Relaxed structures: Fe

In pure Fe, one Fe atom in 27 was replaced by Al, Zn or Pt. All runs used one cell of 27 atoms, in which the atoms and the lattice relaxed.

Al substituting for Fe in Fe (Fm-3m), 1 in 27, spin-polarized, relaxed in r2SCAN:
{"group": "Fm-3m", "cell": {"a": 10.954}, "sites": [["Al", "4a", 0, 0, 0], ["Fe", "24e", 0, 0, 0.3333], ["Fe", "32f", 0.1666, 0.1666, 0.3334], ["Fe", "48h", 0, 0.1661, 0.1661]]}

Al substituting for Fe in Fe (Fm-3m), 1 in 27, spin-polarized, relaxed in PBEsol (doubtful):
{"group": "Fm-3m", "cell": {"a": 10.351}, "sites": [["Al", "4a", 0, 0, 0], ["Fe", "24e", 0, 0, 0.3304], ["Fe", "32f", 0.1674, 0.1674, 0.3326], ["Fe", "48h", 0, 0.171, 0.171]]}

Al substituting for Fe in Fe (Fm-3m), 1 in 27, spin-polarized, relaxed in r2SCAN+rVV10:
{"group": "Fm-3m", "cell": {"a": 10.921}, "sites": [["Al", "4a", 0, 0, 0], ["Fe", "24e", 0, 0, 0.3331], ["Fe", "32f", 0.1667, 0.1667, 0.3333], ["Fe", "48h", 0, 0.1662, 0.1662]]}

Zn substituting for Fe in Fe (Fm-3m), 1 in 27, spin-polarized, relaxed in r2SCAN:
{"group": "Fm-3m", "cell": {"a": 10.96}, "sites": [["Fe", "24e", 0, 0, 0.3334], ["Fe", "32f", 0.1667, 0.1667, 0.3333], ["Fe", "48h", 0, 0.1659, 0.1659], ["Zn", "4a", 0, 0, 0]]}

Zn substituting for Fe in Fe (Fm-3m), 1 in 27, spin-polarized, relaxed in PBEsol (doubtful):
{"group": "Fm-3m", "cell": {"a": 10.329}, "sites": [["Fe", "24e", 0, 0, 0.3308], ["Fe", "32f", 0.1673, 0.1673, 0.3327], ["Fe", "48h", 0, 0.171, 0.171], ["Zn", "4a", 0, 0, 0]]}

Zn substituting for Fe in Fe (Fm-3m), 1 in 27, spin-polarized, relaxed in r2SCAN+rVV10:
{"group": "Fm-3m", "cell": {"a": 10.921}, "sites": [["Fe", "24e", 0, 0, 0.3333], ["Fe", "32f", 0.1667, 0.1667, 0.3333], ["Fe", "48h", 0, 0.1659, 0.1659], ["Zn", "4a", 0, 0, 0]]}

Pt substituting for Fe in Fe (Fm-3m), 1 in 27, spin-polarized, relaxed in r2SCAN:
{"group": "Fm-3m", "cell": {"a": 11.005}, "sites": [["Fe", "24e", 0, 0, 0.3344], ["Fe", "32f", 0.1667, 0.1667, 0.3333], ["Fe", "48h", 0, 0.1687, 0.1687], ["Pt", "4a", 0, 0, 0]]}

Pt substituting for Fe in Fe (Fm-3m), 1 in 27, spin-polarized, relaxed in PBEsol (doubtful):
{"group": "Fm-3m", "cell": {"a": 10.365}, "sites": [["Fe", "24e", 0, 0, 0.3322], ["Fe", "32f", 0.1663, 0.1663, 0.3337], ["Fe", "48h", 0, 0.1702, 0.1702], ["Pt", "4a", 0, 0, 0]]}

Pt substituting for Fe in Fe (Fm-3m), 1 in 27, spin-polarized, relaxed in r2SCAN+rVV10:
{"group": "Fm-3m", "cell": {"a": 10.963}, "sites": [["Fe", "24e", 0, 0, 0.3343], ["Fe", "32f", 0.1667, 0.1667, 0.3333], ["Fe", "48h", 0, 0.1687, 0.1687], ["Pt", "4a", 0, 0, 0]]}
